Relaxed structures from a DFT study of Ag on Sn's site in SnO (P4/nmm)

They can include metastable forms and reference structures, such as a clean host or a free molecule. Learned potentials proposed many of the starting structures, and made any amorphous part.

A periodic cell (24 O and 24 Sn atoms), relaxed in DD-RSH-CAM:
48
Lattice="7.5891 -3.7946 4.7668 3.7946 7.5891 -4.7668 -3.7946 7.5891 4.7668" pbc="T T T"
Sn 2.857 2.837 -1.109
Sn 2.839 6.643 -1.109
Sn 6.641 6.645 -1.103
Sn 2.843 10.443 -1.108
O 2.868 0.935 0.018
O 0.967 2.825 0.019
O 4.751 2.851 0.016
O 8.533 2.864 0.018
O 2.836 4.737 0.005
O 10.434 4.744 0.016
O 6.634 4.763 0.022
O 0.954 6.649 0.026
O 4.727 6.645 0.011
O 6.638 8.538 0.022
O 2.839 8.553 0.004
O 0.942 10.453 0.011
O 0.948 14.226 0.004
Sn 0.956 0.939 1.133
Sn 4.757 0.955 1.141
Sn 0.953 4.738 1.139
Sn 4.734 4.747 1.13
Sn 8.542 4.759 1.132
Sn 0.953 8.543 1.132
Sn 4.74 8.545 1.128
Sn 0.951 12.34 1.134
Sn 6.653 -0.95 3.666
Sn 2.856 2.844 3.658
Sn 6.651 2.849 3.661
Sn -0.948 6.635 3.658
Sn 2.849 6.642 3.66
Sn 6.637 6.652 3.663
Sn 2.848 10.443 3.66
Sn 6.638 10.441 3.66
O 4.756 -0.936 4.778
O 6.662 0.952 4.777
O 4.762 2.837 4.776
O 0.952 2.852 4.775
O 2.861 4.73 4.776
O -0.941 4.753 4.789
O 6.64 4.756 4.777
O 0.967 6.639 4.784
O 4.736 6.642 4.79
O 2.848 8.549 4.77
O 6.625 8.551 4.786
Sn 4.759 0.955 5.899
Sn 0.958 4.746 5.902
Sn 4.749 4.743 5.904
Sn 4.739 8.551 5.903
